Relaxed structures: MgGeP2

In MgGeP2, one P atom in 16 was replaced by N, Cl or Br. All runs used one cell of 32 atoms, in which the atoms and the lattice relaxed.

MgGeP2 (I-42d), relaxed in HSEsol:
{"group": "I-42d", "cell": {"a": 5.74, "c": 10.503}, "sites": [["Ge", "4b", 0, 0, 0.5], ["Mg", "4a", 0, 0, 0], ["P", "8d", 0.2186, 0.75, 0.625]]}

N substituting for P in MgGeP2 (I-42d), 1 in 16, relaxed in HSE06:
32
Lattice="5.6968 5.724 0.034 -5.6968 5.724 -0.034 0.0626 5.724 10.3739" pbc="T T T"
Ge -2.82 2.946 0.063
Mg -0.054 5.709 0.188
P 1.549 4.202 1.439
P -1.729 7.177 1.393
P 4.154 7.188 1.377
P 1.529 10.09 1.365
Ge 2.888 5.7 2.62
Mg -0.024 8.579 2.606
Ge -3.045 5.832 2.748
Mg 0.17 2.579 2.887
P -1.438 4.508 3.829
N -4.249 6.847 3.865
P 1.448 6.984 3.899
P -1.364 10.232 3.934
Mg -2.971 8.303 4.876
Ge 0.244 11.556 5.016
Ge 0.007 5.7 5.177
Mg 2.919 8.579 5.192
P -4.351 9.926 6.324
P -1.259 7.188 6.421
P 1.367 10.09 6.433
P -1.073 12.901 6.371
Mg -2.747 11.433 7.576
Ge 0.018 8.67 7.701
Ge 0.094 14.311 7.792
Mg 2.89 11.5 7.861
P 1.496 7.351 8.939
P -1.369 9.931 9.069
P 4.327 9.855 9.103
P 1.462 13.075 9.233
Mg 0.068 5.776 10.31
Ge 2.864 8.587 10.379

N substituting for P in MgGeP2 (I-42d), 1 in 16, relaxed in PBEsol:
32
Lattice="5.7107 5.7407 0.0361 -5.7107 5.7407 -0.0361 0.0671 5.7407 10.2675" pbc="T T T"
Ge -2.827 2.958 0.064
Mg -0.057 5.72 0.213
P 1.519 10.117 1.35
P 1.545 4.201 1.442
P -1.736 7.203 1.382
P 4.166 7.213 1.369
Ge 2.898 5.711 2.596
Mg -0.03 8.605 2.59
Ge -3.058 5.845 2.71
Mg 0.164 2.576 2.888
P -1.435 4.523 3.767
N -4.258 6.87 3.823
P 1.453 7.004 3.859
P -1.37 10.264 3.916
Mg -2.969 8.317 4.795
Ge 0.253 11.586 4.973
Ge 0.008 5.711 5.123
Mg 2.936 8.605 5.129
P -4.35 9.942 6.241
P -1.261 7.213 6.349
P -1.069 12.944 6.301
P 1.386 10.117 6.369
Mg -2.748 11.461 7.469
Ge 0.022 8.699 7.619
Ge 0.101 14.356 7.717
Mg 2.898 11.546 7.791
P 1.513 7.37 8.828
P 4.342 9.894 9.011
P -1.369 9.97 8.975
P 1.46 13.111 9.158
Mg 0.075 5.805 10.195
Ge 2.872 8.615 10.269

N substituting for P in MgGeP2 (I-42d), 1 in 16, relaxed in r2SCAN:
32
Lattice="5.7018 5.7283 0.0334 -5.7018 5.7283 -0.0334 0.0615 5.7283 10.3775" pbc="T T T"
Ge -2.823 2.947 0.063
Mg -0.053 5.713 0.182
P 1.548 4.206 1.437
P -1.727 7.182 1.391
P 4.157 7.191 1.377
P 1.53 10.097 1.366
Ge 2.889 5.703 2.621
Mg -0.023 8.586 2.607
Ge -3.046 5.837 2.747
Mg 0.166 2.584 2.886
P -1.439 4.51 3.832
N -4.253 6.861 3.867
P 1.449 6.989 3.9
P -1.365 10.238 3.935
Mg -2.971 8.312 4.881
Ge 0.241 11.565 5.019
Ge 0.008 5.703 5.179
Mg 2.92 8.586 5.193
P -4.353 9.934 6.329
P -1.26 7.191 6.423
P 1.367 10.097 6.434
P -1.078 12.91 6.375
Mg -2.751 11.442 7.585
Ge 0.018 8.675 7.704
Ge 0.092 14.322 7.794
Mg 2.892 11.508 7.862
P 1.496 7.355 8.944
P -1.372 9.936 9.072
P 4.33 9.864 9.105
P 1.463 13.083 9.233
Mg 0.067 5.78 10.315
Ge 2.866 8.594 10.383

N substituting for P in MgGeP2 (I-42d), 1 in 16, relaxed in r2SCAN+D3(BJ)-ATM:
32
Lattice="5.6846 5.711 0.0333 -5.6846 5.711 -0.0333 0.0615 5.711 10.3171" pbc="T T T"
Ge -2.813 2.939 0.064
Mg -0.053 5.695 0.187
P 1.541 4.189 1.433
P -1.721 7.161 1.384
P 4.148 7.172 1.371
P 1.522 10.068 1.356
Ge 2.882 5.685 2.605
Mg -0.023 8.559 2.591
Ge -3.037 5.819 2.729
Mg 0.163 2.575 2.879
P -1.435 4.494 3.805
N -4.24 6.841 3.844
P 1.444 6.969 3.877
P -1.361 10.205 3.916
Mg -2.959 8.286 4.842
Ge 0.241 11.53 4.992
Ge 0.007 5.685 5.149
Mg 2.912 8.559 5.163
P -4.337 9.9 6.288
P -1.076 12.872 6.337
P -1.259 7.172 6.384
P 1.366 10.068 6.398
Mg -2.743 11.406 7.534
Ge 0.017 8.65 7.657
Mg 2.883 11.476 7.819
Ge 0.093 14.279 7.751
P 1.493 7.331 8.886
P -1.367 9.91 9.019
P 4.317 9.837 9.052
P 1.457 13.042 9.185
Mg 0.067 5.765 10.253
Ge 2.857 8.568 10.321

N substituting for P in MgGeP2 (I-42d), 1 in 16, relaxed in HSEsol:
32
Lattice="5.676 5.7039 0.0347 -5.676 5.7039 -0.0347 0.0644 5.7039 10.2528" pbc="T T T"
Ge -2.808 2.939 0.064
Mg -0.056 5.686 0.202
P 1.523 10.056 1.349
P 1.546 4.18 1.432
P -1.73 7.154 1.38
P 4.137 7.166 1.364
Ge 2.88 5.678 2.59
Mg -0.025 8.549 2.577
Ge -3.039 5.811 2.714
Mg 0.166 2.564 2.873
P -1.433 4.498 3.776
N -4.233 6.816 3.819
P 1.443 6.954 3.853
P -1.357 10.202 3.897
Mg -2.955 8.268 4.799
Ge 0.249 11.514 4.958
Ge 0.006 5.678 5.117
Mg 2.912 8.549 5.13
P -4.336 9.884 6.241
P -1.251 7.166 6.343
P -1.06 12.858 6.293
P 1.364 10.056 6.358
Mg -2.734 11.39 7.47
Ge 0.019 8.643 7.608
Ge 0.098 14.261 7.704
Mg 2.88 11.465 7.776
P 1.496 7.329 8.823
P 4.313 9.819 8.997
P -1.363 9.898 8.963
P 1.455 13.033 9.137
Mg 0.071 5.761 10.184
Ge 2.853 8.557 10.256

Cl substituting for P in MgGeP2 (I-42d), 1 in 16, relaxed in HSE06:
32
Lattice="5.747 5.7201 -0.0507 -5.7693 5.7433 0.142 -0.1908 5.8176 10.8871" pbc="T T T"
Mg 0.046 11.379 0.145
P -1.434 7.151 1.272
P 1.77 9.976 1.321
P 1.647 4.207 1.382
P 4.171 7.06 1.355
Mg -0.129 2.966 2.713
Ge 2.794 5.749 2.707
Ge -2.976 5.982 2.661
Mg 0.059 8.65 2.657
P -1.536 4.576 4.03
P 1.383 7.007 4.085
P -1.503 10.217 4.146
Cl -4.89 7.392 4.766
Mg 2.731 8.751 5.336
Ge -0.106 5.754 5.405
Mg -2.999 8.767 5.656
Ge -0.522 11.422 5.842
P -1.369 7.201 6.766
P 1.075 10.089 6.836
P -4.654 10.126 7
P -1.647 13.004 7.063
Mg 2.766 11.527 8.08
Ge -0.172 8.621 8.2
Ge -0.171 14.378 8.282
Mg -3.152 11.517 8.479
P 4.165 9.946 9.447
P 1.323 13.045 9.465
P 1.238 7.429 9.611
P -1.595 9.854 9.569
Mg -0.106 11.472 10.85
Ge 2.714 14.302 10.862
Ge -2.977 14.417 10.992

Cl substituting for P in MgGeP2 (I-42d), 1 in 16, relaxed in PBEsol:
32
Lattice="5.7476 5.7279 -0.0499 -5.7609 5.7421 0.1439 -0.1881 5.8239 10.8237" pbc="T T T"
Mg 0.056 11.373 0.151
P -1.42 7.154 1.272
P 1.793 9.991 1.329
P 1.644 4.203 1.379
P 4.183 7.058 1.35
Mg 0.07 8.665 2.644
Mg -0.129 2.964 2.706
Ge 2.792 5.754 2.69
Ge -2.983 6.01 2.65
P -1.546 4.594 3.994
P 1.387 7.015 4.065
P -1.488 10.215 4.113
Cl -4.865 7.397 4.734
Mg 2.729 8.772 5.297
Ge -0.104 5.756 5.371
Mg -2.991 8.779 5.617
Ge -0.53 11.42 5.821
P -1.365 7.209 6.72
P 1.082 10.096 6.799
P -4.642 10.131 6.964
P -1.652 13.02 7.025
Mg 2.776 11.537 8.02
Ge -0.17 8.627 8.153
Ge -0.156 14.381 8.233
Mg -3.148 11.524 8.443
P 4.171 9.958 9.387
P 1.335 13.044 9.411
P -1.592 9.862 9.518
P 1.236 7.437 9.571
Mg -0.094 11.471 10.786
Ge 2.724 14.308 10.803
Ge -2.96 14.429 10.931

Cl substituting for P in MgGeP2 (I-42d), 1 in 16, relaxed in r2SCAN:
32
Lattice="5.7443 5.7288 -0.0452 -5.7675 5.7532 0.1437 -0.1876 5.8339 10.8916" pbc="T T T"
Mg 0.044 11.399 0.149
P -1.441 7.165 1.283
P 1.766 9.989 1.324
P 1.64 4.216 1.388
P 4.176 7.073 1.364
Mg -0.128 2.972 2.727
Ge 2.793 5.761 2.709
Ge -2.981 5.976 2.66
Mg 0.057 8.664 2.666
P -1.539 4.586 4.039
P 1.383 7.021 4.09
P -1.496 10.239 4.149
Cl -4.865 7.437 4.756
Mg 2.726 8.765 5.346
Ge -0.108 5.769 5.411
Mg -2.999 8.79 5.656
Ge -0.524 11.435 5.852
P -1.372 7.221 6.77
P 1.078 10.11 6.84
P -4.648 10.153 7.008
P -1.638 13.029 7.064
Mg 2.767 11.547 8.088
Ge -0.173 8.641 8.207
Ge -0.163 14.406 8.292
Mg -3.145 11.542 8.483
P 4.167 9.965 9.455
P 1.324 13.064 9.474
P 1.243 7.447 9.614
P -1.593 9.877 9.578
Mg -0.108 11.498 10.863
Ge 2.715 14.326 10.871
Ge -2.976 14.449 11.003

Cl substituting for P in MgGeP2 (I-42d), 1 in 16, relaxed in r2SCAN+D3(BJ)-ATM:
32
Lattice="5.7258 5.7065 -0.0478 -5.7483 5.7301 0.1432 -0.1894 5.8084 10.8414" pbc="T T T"
Mg 0.04 11.351 0.144
P -1.426 7.138 1.273
P 1.763 9.956 1.319
P 1.633 4.194 1.382
P 4.163 7.042 1.355
Mg -0.127 2.954 2.712
Ge 2.781 5.737 2.695
Ge -2.964 5.963 2.651
Mg 0.059 8.636 2.654
P -1.534 4.565 4.018
P 1.378 6.994 4.07
P -1.492 10.193 4.125
Cl -4.863 7.406 4.742
Mg 2.716 8.732 5.321
Ge -0.106 5.743 5.385
Mg -2.991 8.75 5.622
Ge -0.527 11.388 5.824
P -1.369 7.19 6.734
P 1.074 10.07 6.806
P -4.63 10.109 6.975
P -1.643 12.976 7.035
Mg 2.757 11.502 8.043
Ge -0.173 8.604 8.167
Ge -0.165 14.345 8.25
Mg -3.138 11.494 8.45
P 4.15 9.926 9.405
P 1.32 13.009 9.428
P -1.589 9.837 9.533
P 1.233 7.414 9.573
Mg -0.105 11.446 10.809
Ge 2.705 14.269 10.821
Ge -2.966 14.39 10.949

Cl substituting for P in MgGeP2 (I-42d), 1 in 16, relaxed in HSEsol:
32
Lattice="5.7251 5.6853 -0.0587 -5.7434 5.7041 0.1419 -0.1971 5.7732 10.7839" pbc="T T T"
Mg 0.049 11.307 0.142
P -1.412 7.106 1.246
P 4.145 7.01 1.337
P 1.779 9.929 1.314
P 1.645 4.169 1.369
Ge -2.943 5.967 2.636
Mg 0.064 8.606 2.63
Mg -0.127 2.934 2.686
Ge 2.777 5.71 2.679
P -1.53 4.551 3.983
P 1.375 6.959 4.045
P -1.502 10.145 4.102
Cl -4.886 7.302 4.727
Ge -0.103 5.711 5.35
Mg 2.714 8.706 5.278
Mg -2.993 8.688 5.583
Ge -0.532 11.35 5.787
P -1.36 7.147 6.695
P 1.057 10.025 6.77
P -4.639 10.042 6.926
P -1.656 12.919 7
Mg 2.754 11.453 7.991
Ge -0.176 8.561 8.119
Ge -0.176 14.278 8.195
Mg -3.152 11.433 8.404
P 4.144 9.879 9.349
P 1.318 12.963 9.369
P 1.222 7.381 9.525
P -1.594 9.782 9.477
Mg -0.097 11.383 10.736
Ge 2.701 14.211 10.756
Ge -2.963 14.318 10.881

Br substituting for P in MgGeP2 (I-42d), 1 in 16, relaxed in HSE06:
32
Lattice="5.8045 5.6619 -0.1204 -5.8045 5.6619 0.1204 -0.2228 5.6619 10.9022" pbc="T T T"
Mg 0.022 11.317 0.086
P -1.302 7.168 1.16
P 1.648 4.163 1.325
P 4.143 7.003 1.327
P 1.797 9.954 1.288
Ge -2.567 5.775 2.506
Mg -0.067 2.866 2.665
Ge 2.807 5.653 2.7
Mg 0.066 8.657 2.725
P -1.478 4.393 4.072
P 1.368 6.923 4.058
Br -4.437 6.652 4.179
P -1.591 10.055 4.165
Ge -0.072 5.653 5.416
Mg 2.67 8.657 5.392
Mg -3.002 8.528 5.572
Ge -0.503 11.437 5.731
P -1.408 7.003 6.79
P 0.938 9.954 6.829
P -4.717 9.825 6.912
P -1.768 12.83 7.077
Mg 2.713 11.317 8.031
Ge -0.199 8.446 8.192
Ge -0.25 14.163 8.219
Mg -3.215 11.252 8.391
P 4.158 9.81 9.449
P 1.305 12.887 9.414
P 1.207 7.225 9.605
P -1.646 9.666 9.57
Mg -0.077 11.252 10.748
Ge 2.712 14.108 10.827
Ge -3.042 14.163 10.92

Br substituting for P in MgGeP2 (I-42d), 1 in 16, relaxed in PBEsol:
32
Lattice="5.805 5.6562 -0.1213 -5.805 5.6562 0.1213 -0.2257 5.6562 10.8509" pbc="T T T"
Mg 0.022 11.302 0.095
P -1.271 7.17 1.145
P 1.645 4.147 1.321
P 4.144 6.99 1.324
P 1.811 9.956 1.286
Ge -2.545 5.783 2.494
Mg -0.062 2.853 2.66
Ge 2.801 5.646 2.688
Mg 0.076 8.67 2.715
P 1.367 6.923 4.039
P -1.478 4.383 4.053
P -1.594 10.039 4.146
Br -4.438 6.64 4.16
Ge -0.068 5.646 5.39
Mg 2.657 8.67 5.362
Mg -3.01 8.509 5.538
Ge -0.527 11.439 5.705
P -1.411 6.99 6.754
P 0.922 9.956 6.792
P -4.717 9.803 6.878
P -1.801 12.827 7.054
Mg 2.711 11.302 7.982
Ge -0.204 8.436 8.151
Ge -0.259 14.146 8.18
Mg -3.231 11.227 8.362
P 4.156 9.807 9.404
P 1.307 12.87 9.362
P -1.649 9.657 9.525
P 1.201 7.214 9.566
Mg -0.066 11.227 10.688
Ge 2.712 14.092 10.778
Ge -3.039 14.146 10.869

Br substituting for P in MgGeP2 (I-42d), 1 in 16, relaxed in r2SCAN:
32
Lattice="5.8061 5.6638 -0.1215 -5.8061 5.6638 0.1215 -0.2247 5.6638 10.9108" pbc="T T T"
Mg 0.021 11.32 0.085
P -1.296 7.17 1.157
P 1.647 4.163 1.326
P 4.147 7.004 1.328
P 1.798 9.959 1.288
Ge -2.561 5.773 2.503
Mg -0.066 2.866 2.671
Ge 2.808 5.655 2.701
Mg 0.067 8.661 2.726
P -1.481 4.392 4.077
P 1.367 6.927 4.061
Br -4.439 6.691 4.183
P -1.591 10.056 4.167
Ge -0.073 5.655 5.421
Mg 2.667 8.661 5.397
Mg -3.005 8.529 5.573
Ge -0.511 11.437 5.741
P -1.412 7.004 6.794
P 0.936 9.959 6.835
P -4.718 9.827 6.917
P -1.776 12.833 7.086
Mg 2.713 11.32 8.037
Ge -0.201 8.447 8.199
Ge -0.252 14.166 8.225
Mg -3.22 11.252 8.399
P 1.304 12.888 9.42
P 4.158 9.812 9.456
P 1.206 7.224 9.614
P -1.648 9.669 9.577
Mg -0.076 11.252 10.755
Ge 2.711 14.111 10.834
Ge -3.044 14.166 10.93

Br substituting for P in MgGeP2 (I-42d), 1 in 16, relaxed in r2SCAN+D3(BJ)-ATM:
32
Lattice="5.7855 5.6382 -0.1217 -5.7855 5.6382 0.1217 -0.2252 5.6382 10.867" pbc="T T T"
Mg 0.022 11.271 0.087
P -1.283 7.143 1.152
P 1.636 4.138 1.324
P 4.132 6.972 1.323
P 1.793 9.918 1.285
Ge -2.541 5.749 2.491
Mg -0.062 2.842 2.669
Ge 2.795 5.629 2.689
Mg 0.07 8.629 2.717
P 1.362 6.898 4.045
P -1.474 4.369 4.061
P -1.588 10.007 4.15
Br -4.424 6.646 4.166
Ge -0.071 5.629 5.4
Mg 2.654 8.629 5.373
Mg -3 8.481 5.542
Ge -0.521 11.387 5.72
P -1.408 6.972 6.766
P 0.931 9.918 6.805
P -4.698 9.776 6.887
P -1.778 12.781 7.059
Mg 2.702 11.271 8.002
Ge -0.202 8.411 8.165
Ge -0.253 14.104 8.193
Mg -3.212 11.199 8.363
P 4.142 9.775 9.417
P 1.298 12.828 9.383
P -1.643 9.629 9.539
P 1.2 7.19 9.574
Mg -0.075 11.199 10.715
Ge 2.701 14.049 10.791
Ge -3.034 14.104 10.885

Br substituting for P in MgGeP2 (I-42d), 1 in 16, relaxed in HSEsol:
32
Lattice="5.7753 5.627 -0.121 -5.7753 5.627 0.121 -0.2248 5.627 10.8073" pbc="T T T"
Mg 0.022 11.25 0.09
P -1.289 7.13 1.147
P 1.641 4.128 1.318
P 4.115 6.958 1.317
P 1.797 9.9 1.278
Ge -2.544 5.746 2.485
Mg -0.062 2.834 2.654
Ge 2.788 5.618 2.676
Mg 0.068 8.617 2.704
P -1.468 4.368 4.036
P 1.36 6.879 4.022
Br -4.416 6.585 4.143
P -1.588 9.995 4.13
Mg 2.651 8.617 5.341
Ge -0.069 5.618 5.369
Mg -2.994 8.46 5.512
Ge -0.512 11.373 5.681
P -1.396 6.958 6.728
P -4.697 9.755 6.848
P 0.922 9.9 6.767
P -1.768 12.757 7.019
Mg 2.697 11.25 7.955
Ge -0.201 8.397 8.119
Ge -0.254 14.077 8.148
Mg -3.206 11.178 8.32
P 1.297 12.812 9.33
P 4.135 9.752 9.366
P 1.198 7.185 9.522
P -1.641 9.604 9.487
Mg -0.075 11.178 10.654
Ge 2.695 14.024 10.733
Ge -3.027 14.077 10.826
